Relaxed structures from a DFT study of interstitial Cl in Si2ON2 (Cmc21)

They can include metastable forms and reference structures, such as a clean host or a free molecule. Learned potentials proposed many of the starting structures, and made any amorphous part.

A periodic cell (ClN32O16Si32, charge -1), relaxed in HSE06:
81
Lattice="8.8846 -5.5009 0 -8.8846 -5.5009 0 0 -5.5009 -9.712" pbc="T T T"
Si -2.912 -12.927 -9.695
Si 2.904 -12.923 -9.694
Si -7.315 -10.157 -9.675
Si -1.587 -10.188 -9.7
Si 1.578 -10.185 -9.701
Si 7.307 -10.158 -9.673
Si -2.83 -7.43 -9.684
Si 2.822 -7.426 -9.683
O -4.488 -12.641 -9.467
O 4.481 -12.641 -9.469
O -0.005 -9.924 -9.473
O -0.004 -15.331 -9.443
N -2.509 -14.425 -8.923
N 2.499 -14.422 -8.926
N -6.954 -11.669 -8.918
N 6.946 -11.672 -8.92
N -2.074 -11.646 -8.944
N 2.068 -11.642 -8.943
N -2.452 -8.922 -8.918
N 2.441 -8.919 -8.919
O -0.003 -12.057 -7.461
Si -1.587 -11.826 -7.303
Si 1.581 -11.825 -7.303
Si -6.012 -9.069 -7.253
Si -2.857 -9.087 -7.255
Si 2.847 -9.084 -7.256
Si 6.002 -9.072 -7.252
Si -1.576 -6.324 -7.245
Si 1.567 -6.322 -7.244
O -4.435 -9.416 -7.034
O 4.424 -9.416 -7.035
O -0.004 -6.657 -7.013
N -2.543 -13.042 -6.546
N 2.539 -13.04 -6.544
N -6.947 -10.311 -6.493
N -1.932 -10.328 -6.494
N 1.922 -10.325 -6.495
N 6.936 -10.315 -6.493
N -2.498 -7.574 -6.5
N 2.49 -7.572 -6.499
Cl -0.003 -13.246 -5.053
Si -1.586 -10.188 -4.814
Si 1.577 -10.186 -4.815
Si -6.08 -7.435 -4.839
Si -2.913 -7.44 -4.831
Si 2.905 -7.436 -4.83
Si 6.072 -7.438 -4.842
Si -1.574 -4.697 -4.811
Si 1.562 -4.695 -4.812
O -0.005 -9.914 -4.556
O -4.487 -7.201 -4.626
O 4.48 -7.198 -4.63
O -0.006 -4.834 -4.45
N -6.394 -8.953 -4.069
N 6.384 -8.955 -4.067
N -2.479 -8.922 -4.065
N 2.469 -8.92 -4.067
N -2.082 -6.177 -4.055
N 2.074 -6.174 -4.054
N -2.102 -11.612 -4.009
N 2.094 -11.609 -4.007
Si -2.878 -9.081 -2.4
Si 2.868 -9.076 -2.402
Si -7.304 -6.309 -2.395
Si -1.588 -6.34 -2.424
Si 1.579 -6.338 -2.424
Si 7.296 -6.31 -2.397
Si -2.864 -3.583 -2.405
Si 2.854 -3.581 -2.407
O -0.004 -12.062 -2.16
O -4.454 -9.382 -2.155
O 4.443 -9.379 -2.154
O -0.004 -6.68 -2.222
N -1.949 -4.831 -1.656
N 1.938 -4.828 -1.657
N -1.972 -10.317 -1.619
N 1.963 -10.313 -1.621
N -6.436 -7.586 -1.634
N -2.499 -7.577 -1.64
N 2.491 -7.574 -1.638
N 6.431 -7.588 -1.635

A periodic cell (ClN32O16Si32, charge +1), relaxed in DD-RSH-CAM:
81
Lattice="8.8846 -5.5009 0 -8.8846 -5.5009 0 0 -5.5009 -9.712" pbc="T T T"
O 0.002 -15.445 -9.693
Si 2.859 -12.98 -9.693
Si 1.591 -10.224 -9.701
Si 2.849 -7.47 -9.705
O -4.464 -12.672 -9.507
O 4.44 -12.702 -9.502
O 0.018 -9.939 -9.502
N -2.498 -14.422 -8.997
N -2.007 -11.653 -8.971
N 6.915 -11.65 -8.957
N -2.418 -8.892 -8.958
N 2.434 -14.472 -8.916
N -6.913 -11.711 -8.93
N 1.98 -11.719 -8.931
N 2.483 -8.97 -8.929
Si 5.943 -8.966 -7.358
Si -1.609 -11.762 -7.309
Si 1.558 -11.844 -7.277
Si -6.006 -9.106 -7.265
Si 2.872 -9.137 -7.27
Si -2.856 -9.029 -7.309
Si -1.498 -6.388 -7.345
Si 1.649 -6.37 -7.261
Cl -0.388 -14.754 -7.054
O -0.035 -12.015 -7.092
O -4.422 -9.266 -7.098
O 0.05 -6.601 -7.053
O 4.464 -9.446 -7.047
N -2.55 -13.012 -6.557
N 7.119 -10.189 -6.567
N 2.379 -13.142 -6.503
N -6.773 -10.42 -6.458
N 2.002 -10.381 -6.494
N -1.988 -10.279 -6.53
N 2.497 -7.646 -6.501
N -2.46 -7.515 -6.529
Si -1.571 -10.165 -4.87
Si -6.049 -7.474 -4.853
Si -2.893 -7.425 -4.864
Si 6.015 -7.413 -4.867
Si 1.576 -10.225 -4.839
Si 2.884 -7.498 -4.831
Si 1.655 -4.759 -4.81
O 0.004 -9.917 -4.664
O -4.469 -7.176 -4.706
Si -1.51 -4.679 -4.731
O 4.45 -7.219 -4.614
O 0.062 -4.542 -4.541
N -1.979 -11.664 -4.119
N 1.96 -11.724 -4.082
N -6.409 -8.964 -4.068
N 2.474 -8.983 -4.074
N -2.465 -8.907 -4.111
N 6.472 -8.903 -4.101
N -2.021 -6.163 -4.094
N 2.02 -6.245 -4.055
Si -2.89 -9.059 -2.454
Si 7.305 -6.307 -2.453
Si 2.887 -9.116 -2.417
Si -7.311 -6.357 -2.42
Si 1.581 -6.378 -2.405
Si -1.574 -6.325 -2.427
Si -2.85 -3.554 -2.431
Si 2.853 -3.607 -2.405
O -0.011 -12.062 -2.227
O -4.452 -9.326 -2.221
O 4.472 -9.339 -2.241
O -0.007 -6.62 -2.243
N 2.051 -10.395 -1.654
N -2.024 -10.326 -1.702
N -2.486 -7.565 -1.684
N 6.425 -7.562 -1.676
N -1.951 -4.813 -1.682
N -6.467 -7.631 -1.64
N 2.446 -7.641 -1.635
N 1.994 -4.884 -1.646
Si 7.302 -4.668 -0.067
Si -2.893 -7.405 -0.034
Si -7.298 -4.725 -0.02
Si -1.555 -4.667 -0.017
Si -2.869 -1.919 -0.02

A periodic cell (ClN32O16Si32, net moment 1 μB), relaxed in DD-RSH-CAM:
81
Lattice="8.8846 -5.5009 0 -8.8846 -5.5009 0 0 -5.5009 -9.712" pbc="T T T"
O -0.004 -15.512 -9.627
O -4.447 -12.663 -9.528
O 4.438 -12.664 -9.529
O -0.004 -9.922 -9.519
N -2.516 -14.462 -8.987
N 2.508 -14.461 -8.985
N -6.896 -11.682 -8.954
N 6.888 -11.682 -8.953
N -2.459 -8.924 -8.954
N 2.452 -8.924 -8.953
N -1.98 -11.68 -8.946
N 1.972 -11.681 -8.947
Cl -0.004 -13.963 -7.678
Si -1.621 -11.786 -7.275
Si 1.612 -11.786 -7.276
Si -6.016 -9.061 -7.302
Si 6.007 -9.06 -7.303
Si -2.874 -9.047 -7.294
Si 2.864 -9.048 -7.292
Si -1.59 -6.308 -7.291
Si 1.58 -6.307 -7.293
O -4.444 -9.295 -7.097
O 4.434 -9.292 -7.095
O -0.005 -6.53 -7.103
O -0.005 -11.844 -6.946
N -2.496 -13.056 -6.526
N 2.487 -13.055 -6.527
N -6.851 -10.34 -6.515
N -2.033 -10.309 -6.511
N 2.023 -10.311 -6.511
N 6.84 -10.34 -6.516
N -2.449 -7.573 -6.517
N 2.437 -7.572 -6.518
Si -1.585 -10.174 -4.863
Si 1.576 -10.173 -4.862
Si -6.011 -7.431 -4.863
Si -2.862 -7.424 -4.858
Si 2.853 -7.426 -4.86
Si 6.002 -7.43 -4.862
Si -1.587 -4.681 -4.872
Si 1.578 -4.68 -4.87
O -0.004 -9.908 -4.687
O -0.004 -4.43 -4.691
O -4.438 -7.171 -4.648
O 4.429 -7.171 -4.649
N -1.991 -11.672 -4.107
N 1.982 -11.672 -4.109
N -6.439 -8.918 -4.097
N -2.455 -8.914 -4.093
N 2.448 -8.914 -4.091
N 6.43 -8.918 -4.098
N -1.985 -6.165 -4.091
N 1.977 -6.167 -4.092
Si -7.311 -6.322 -2.452
Si -2.877 -9.065 -2.441
Si 2.868 -9.066 -2.439
Si -1.581 -6.32 -2.433
Si 1.571 -6.319 -2.434
Si 7.301 -6.323 -2.45
Si -2.863 -3.566 -2.439
Si 2.854 -3.567 -2.438
O -0.005 -12.067 -2.254
O -4.454 -9.317 -2.244
O 4.445 -9.317 -2.244
O -0.005 -6.577 -2.231
N -2.016 -10.342 -1.688
N 2.005 -10.343 -1.687
N -6.442 -7.581 -1.671
N -2.459 -7.58 -1.666
N 2.449 -7.579 -1.668
N 6.432 -7.582 -1.67
N -1.991 -4.83 -1.667
N 1.982 -4.83 -1.666
Si -2.873 -7.442 -0.009
Si 2.864 -7.443 -0.011
Si -7.286 -4.705 -0.035
Si -1.581 -4.684 -0.009
Si 1.573 -4.683 -0.008
Si 7.276 -4.706 -0.037
Si -2.872 -1.936 -0.013
Si 2.863 -1.937 -0.014

A periodic cell (ClN32O16Si32, charge -1), relaxed in DD-RSH-CAM:
81
Lattice="8.8846 -5.5009 0 -8.8846 -5.5009 0 0 -5.5009 -9.712" pbc="T T T"
Si -2.9 -12.935 -9.687
Si 2.892 -12.935 -9.688
Si -7.31 -10.172 -9.673
Si -1.588 -10.195 -9.695
Si 1.579 -10.194 -9.694
Si 7.302 -10.175 -9.675
Si -2.832 -7.44 -9.683
Si 2.824 -7.439 -9.683
O -0.004 -15.41 -9.479
O -4.481 -12.711 -9.504
O 4.473 -12.711 -9.506
O -0.004 -9.98 -9.517
N -2.47 -14.421 -8.915
N 2.462 -14.419 -8.913
N -6.909 -11.666 -8.906
N 6.902 -11.667 -8.905
N -2.083 -11.646 -8.93
N 2.076 -11.646 -8.931
N -2.42 -8.917 -8.905
N 2.411 -8.916 -8.904
O -0.005 -11.992 -7.419
Si -1.59 -11.82 -7.293
Si 1.58 -11.818 -7.294
Si -6.009 -9.058 -7.253
Si -2.85 -9.078 -7.25
Si 6 -9.058 -7.255
Si 2.84 -9.077 -7.249
Si -1.582 -6.311 -7.242
Si 1.573 -6.309 -7.243
O -4.43 -9.355 -7.074
O 4.421 -9.354 -7.075
O -0.005 -6.581 -7.062
N -2.525 -13.046 -6.53
N 2.516 -13.043 -6.532
N -6.911 -10.313 -6.482
N -1.964 -10.335 -6.48
N 1.954 -10.334 -6.479
N 6.9 -10.313 -6.483
N -2.46 -7.58 -6.485
N 2.45 -7.578 -6.486
Cl -0.003 -13.243 -5.044
Si -1.587 -10.197 -4.81
Si 1.58 -10.195 -4.809
Si -6.064 -7.445 -4.835
Si -2.896 -7.446 -4.825
Si 2.888 -7.446 -4.827
Si 6.056 -7.444 -4.834
Si -1.576 -4.707 -4.812
Si 1.567 -4.704 -4.811
O -4.471 -7.257 -4.655
O 4.463 -7.256 -4.656
O -0.004 -9.973 -4.59
O -0.004 -4.837 -4.522
N -6.419 -8.951 -4.059
N 6.411 -8.952 -4.061
N -2.117 -11.618 -4.006
N 2.11 -11.618 -4.007
N -2.442 -8.917 -4.049
N 2.435 -8.915 -4.047
N -2.089 -6.174 -4.039
N 2.082 -6.174 -4.039
Si -2.873 -9.07 -2.396
Si 2.864 -9.07 -2.394
Si -7.302 -6.304 -2.397
Si -1.59 -6.329 -2.413
Si 1.58 -6.327 -2.414
Si 7.294 -6.306 -2.396
Si -2.863 -3.573 -2.407
Si 2.854 -3.572 -2.405
O -0.004 -12.003 -2.198
O -4.451 -9.314 -2.187
O 4.442 -9.313 -2.187
O -0.004 -6.608 -2.24
N -2.005 -10.325 -1.612
N 1.995 -10.325 -1.61
N -6.467 -7.591 -1.626
N -2.462 -7.584 -1.623
N 2.452 -7.582 -1.624
N 6.459 -7.594 -1.625
N -1.988 -4.835 -1.641
N 1.978 -4.834 -1.64

A periodic cell (ClN32O16Si32, charge -1), relaxed in HSE06:
81
Lattice="8.8846 -5.5009 0 -8.8846 -5.5009 0 0 -5.5009 -9.712" pbc="T T T"
Si -2.878 -12.936 -9.682
Si 2.886 -12.935 -9.684
Si -1.567 -10.184 -9.672
Si 1.577 -10.182 -9.67
Si -2.846 -7.416 -9.682
Si 2.855 -7.415 -9.684
O -4.452 -12.586 -9.463
O 4.462 -12.587 -9.464
O 0.005 -9.85 -9.443
N -2.527 -14.463 -8.969
N 2.536 -14.46 -8.967
N -6.952 -11.672 -8.921
N -1.937 -11.698 -8.922
N 1.948 -11.697 -8.922
N 6.962 -11.674 -8.92
N -2.486 -8.93 -8.93
N 2.495 -8.927 -8.929
Cl 0.003 -14.251 -7.479
Si -6.065 -9.067 -7.265
Si -2.901 -9.065 -7.262
Si 2.91 -9.063 -7.26
Si 6.073 -9.066 -7.267
Si -1.566 -11.799 -7.239
Si 1.574 -11.796 -7.239
Si -1.579 -6.32 -7.24
Si 1.586 -6.317 -7.242
O -4.474 -9.307 -7.055
O 4.482 -9.305 -7.053
O 0.004 -6.587 -6.986
O 0.004 -11.67 -6.882
N -2.481 -13.052 -6.498
N 2.489 -13.05 -6.501
N -2.074 -10.323 -6.477
N 2.081 -10.321 -6.477
N -2.47 -7.585 -6.491
N 2.478 -7.581 -6.493
N -6.788 -10.391 -6.438
N 6.793 -10.392 -6.439
Si -1.578 -10.165 -4.847
Si 1.588 -10.162 -4.847
Si -6.022 -7.422 -4.839
Si -2.873 -7.425 -4.828
Si 2.882 -7.424 -4.83
Si 6.031 -7.422 -4.837
Si -1.581 -4.698 -4.824
Si 1.589 -4.696 -4.822
O 0.005 -9.824 -4.646
O -4.447 -7.123 -4.582
O 4.456 -7.121 -4.582
O 0.004 -4.442 -4.59
N -1.941 -11.676 -4.085
N 1.952 -11.675 -4.086
N -6.436 -8.914 -4.064
N -2.489 -8.927 -4.067
N 2.499 -8.924 -4.066
N 6.443 -8.918 -4.064
N -1.965 -6.191 -4.046
N 1.976 -6.19 -4.048
Si -2.907 -9.079 -2.411
Si 2.915 -9.078 -2.41
Si -7.299 -6.314 -2.418
Si -1.569 -6.347 -2.389
Si 1.577 -6.343 -2.391
Si 7.308 -6.316 -2.417
Si -2.819 -3.573 -2.4
Si 2.827 -3.572 -2.4
O 0.005 -12.084 -2.192
O -4.484 -9.362 -2.186
O 4.491 -9.362 -2.184
O 0.005 -6.672 -2.158
N -2.069 -10.36 -1.663
N 2.076 -10.359 -1.663
N -6.436 -7.579 -1.635
N -2.497 -7.583 -1.64
N 2.506 -7.579 -1.642
N 6.445 -7.582 -1.634
N -1.934 -4.835 -1.634
N 1.941 -4.833 -1.632
O 0.005 -9.948 -0.171
Si -7.295 -4.676 -0.024
Si 7.304 -4.679 -0.025

A periodic cell (ClN32O16Si32, charge -1), relaxed in DD-RSH-CAM:
81
Lattice="8.8846 -5.5009 0 -8.8846 -5.5009 0 0 -5.5009 -9.712" pbc="T T T"
Si -2.873 -12.942 -9.68
Si 2.882 -12.94 -9.677
Si -1.573 -10.188 -9.673
Si 1.582 -10.188 -9.675
Si -2.843 -7.429 -9.683
Si 2.852 -7.427 -9.681
O -4.453 -12.65 -9.501
O 4.462 -12.649 -9.501
O 0.004 -9.917 -9.491
N -2.515 -14.458 -8.959
N 2.521 -14.459 -8.963
N -6.917 -11.673 -8.908
N -1.974 -11.684 -8.911
N 1.982 -11.682 -8.908
N 6.925 -11.674 -8.911
N -2.455 -8.924 -8.91
N 2.463 -8.924 -8.912
Cl 0.004 -14.268 -7.466
Si -6.06 -9.057 -7.266
Si 2.9 -9.055 -7.252
Si 6.069 -9.059 -7.263
Si -1.567 -11.799 -7.24
Si 1.577 -11.8 -7.238
Si -2.892 -9.057 -7.249
Si -1.579 -6.302 -7.24
Si 1.589 -6.302 -7.237
O -4.468 -9.251 -7.081
O 4.476 -9.25 -7.079
O 0.004 -6.528 -7.02
O 0.005 -11.659 -6.95
N -2.469 -13.052 -6.487
N 2.479 -13.053 -6.484
N -2.081 -10.33 -6.47
N 2.09 -10.329 -6.472
N -2.438 -7.582 -6.484
N 2.447 -7.583 -6.481
N -6.759 -10.387 -6.43
N 6.768 -10.39 -6.427
Si -1.581 -10.173 -4.843
Si 1.59 -10.174 -4.845
Si -6.018 -7.429 -4.831
Si -2.861 -7.435 -4.827
Si 2.87 -7.431 -4.825
Si 6.026 -7.43 -4.833
Si -1.583 -4.698 -4.821
Si 1.591 -4.699 -4.824
O 0.005 -9.899 -4.668
O -4.438 -7.189 -4.613
O 4.448 -7.187 -4.614
O 0.004 -4.502 -4.618
N -1.98 -11.668 -4.074
N 1.988 -11.667 -4.071
N -6.458 -8.911 -4.053
N -2.453 -8.92 -4.053
N 2.462 -8.919 -4.057
N 6.465 -8.911 -4.051
N -1.996 -6.181 -4.038
N 2.003 -6.179 -4.035
Si -2.888 -9.07 -2.405
Si 2.897 -9.068 -2.408
Si -7.296 -6.306 -2.413
Si -1.574 -6.331 -2.389
Si 1.583 -6.333 -2.386
Si 7.306 -6.306 -2.416
Si -2.828 -3.562 -2.396
Si 2.837 -3.561 -2.398
O 0.005 -12.028 -2.236
O -4.469 -9.296 -2.219
O 4.477 -9.295 -2.218
O 0.004 -6.594 -2.192
N -2.073 -10.359 -1.645
N 2.082 -10.356 -1.647
N -6.462 -7.583 -1.624
N -2.462 -7.586 -1.628
N 2.472 -7.587 -1.625
N 6.472 -7.583 -1.626
N -1.975 -4.837 -1.623
N 1.984 -4.836 -1.626
O 0.003 -10.016 -0.138
Si -7.296 -4.687 -0.009
Si 7.303 -4.686 -0.007

A periodic cell (ClN32O16Si32, atomic moments summing to 0.9 μB), relaxed in r2SCAN:
81
Lattice="8.8846 -5.5009 0 -8.8846 -5.5009 0 0 -5.5009 -9.712" pbc="T T T"
O -0.004 -15.348 -9.47
O -4.457 -12.608 -9.485
O 4.449 -12.608 -9.486
O -0.004 -9.859 -9.494
N -2.496 -14.433 -8.969
N 2.487 -14.432 -8.969
N -6.947 -11.682 -8.962
N -1.985 -11.667 -8.992
N 1.977 -11.667 -8.992
N 6.938 -11.682 -8.963
N -2.495 -8.929 -8.972
N 2.486 -8.928 -8.972
Si -1.616 -11.801 -7.33
Si 1.605 -11.8 -7.33
Si -6.026 -9.072 -7.298
Si -2.884 -9.075 -7.303
Si 2.874 -9.075 -7.303
Si 6.016 -9.074 -7.298
Si -1.576 -6.332 -7.291
Si 1.567 -6.331 -7.291
O -0.005 -12.041 -7.205
O -4.455 -9.411 -7.059
O 4.445 -9.413 -7.06
O -0.005 -6.666 -7.047
N -2.543 -13.04 -6.574
N 2.534 -13.039 -6.574
N -6.957 -10.317 -6.531
N -1.966 -10.312 -6.541
N 1.955 -10.311 -6.541
N 6.948 -10.317 -6.53
N -2.509 -7.57 -6.543
N 2.501 -7.57 -6.543
Cl -0.004 -13.53 -5.251
Si -1.588 -10.181 -4.869
Si 1.579 -10.181 -4.869
Si -6.027 -7.43 -4.88
Si -2.892 -7.447 -4.87
Si 2.883 -7.446 -4.87
Si 6.018 -7.431 -4.879
Si -1.612 -4.713 -4.848
Si 1.604 -4.713 -4.848
O -0.005 -9.891 -4.639
O -4.457 -7.134 -4.632
O 4.449 -7.135 -4.631
O -0.004 -4.671 -4.43
N -2.01 -11.662 -4.096
N 2 -11.662 -4.096
N -6.37 -8.952 -4.115
N 6.362 -8.953 -4.115
N -2.497 -8.94 -4.108
N 2.487 -8.939 -4.108
N -2.015 -6.204 -4.098
N 2.007 -6.204 -4.097
Si -2.871 -9.087 -2.437
Si 2.861 -9.086 -2.437
Si -7.311 -6.328 -2.442
Si -1.582 -6.341 -2.443
Si 1.572 -6.341 -2.443
Si 7.301 -6.328 -2.442
Si -2.881 -3.585 -2.44
Si 2.872 -3.584 -2.44
O -0.005 -12.146 -2.221
O -4.443 -9.408 -2.181
O 4.433 -9.408 -2.182
O -0.005 -6.674 -2.222
N -1.947 -10.323 -1.678
N 1.937 -10.323 -1.679
N -6.4 -7.577 -1.686
N -2.5 -7.58 -1.681
N 2.491 -7.579 -1.681
N 6.391 -7.578 -1.686
N -1.948 -4.824 -1.696
N 1.938 -4.824 -1.696
Si -2.887 -7.428 -0.018
Si 2.878 -7.428 -0.018
Si -7.319 -4.673 -0.009
Si -1.58 -4.667 -0.028
Si 1.571 -4.667 -0.027
Si 7.31 -4.673 -0.009
Si -2.863 -1.921 -0.015
Si 2.855 -1.92 -0.015
